Monoclinic HgZn2SeTe2 from first principles

The starting structure is that of ZnTe (F-43m), with 1/3 of the Te replaced by Se and 1/3 of the Zn replaced by Hg in one ordered arrangement.

The geometry is from r2SCAN (our DFT code, 500 eV cutoff) under symmetry constraints. Values from PBEsol (our DFT code), the machine-learned potential PET-MAD-S 1.6+D3(BJ) and the hybrid HSE06 (our DFT code) follow a separate relaxation.

Computing times, on virtual CPUs of a shared AMD EPYC server
Method | k-points | One run
r2SCAN (our DFT code) | 6×4×6 | 2 min on 2 CPUs
r2SCAN (VASP) | 6×4×6 | not given
PBEsol (our DFT code) | 6×4×6 | 2.5 min on 1 CPU
r2SCAN+SOC (our DFT code) | 6×4×6 | 1.9 min on 6 CPUs
HSE06 (our DFT code) | 3×2×3 | 83 s on 2 CPUs
HSE06 (VASP) | 3×2×3 | not given
PET-MAD-S 1.6+D3(BJ) | n/a | under 1 s on 1 CPU
One run is the wall time to compute the 12-atom cell from scratch, at fixed geometry with those k-points, plus any analysis of its bands, orbitals and charges, which differs between methods. Semilocal runs correct the energies, forces and stresses of HSE06 (our DFT code) and HSE06 (VASP) for a coarse k-mesh, and a single run's time leaves them out.

data_HgZn2SeTe2
_symmetry_space_group_name_H-M 'Cm'
_symmetry_Int_Tables_number 8
_cell_length_a 22.438
_cell_length_b 4.323
_cell_length_c 7.531
_cell_angle_alpha 90
_cell_angle_beta 109.23
_cell_angle_gamma 90
loop_
_atom_site_label
_atom_site_fract_x
_atom_site_fract_y
_atom_site_fract_z
Zn1 0.4111 0 0.0801
Zn2 0.2553 0 0.2501
Zn3 0.5829 0 0.9237
Zn4 0.0826 0 0.4093
Se1 0.3705 0 0.3523
Se2 0.8805 0 0.8972
Te1 0.7077 0 0.058
Te2 0.207 0 0.5221
Te3 0.0469 0 0.7124
Te4 0.5372 0 0.2062
Hg1 0.9139 0 0.5788
Hg2 0.7544 0 0.7598

At 0 K, PBEsol finds no imaginary vibration at the zone centre.

Method | Formation energy (eV/atom) | Bulk modulus (GPa) | Shear modulus (GPa)
r2SCAN | −0.477 | n/a | n/a
PBEsol | −0.350 | 50 | 20
PET-MAD-S 1.6+D3(BJ) | −0.481 | 50 | 21
HSE06 | −0.534 | n/a | n/a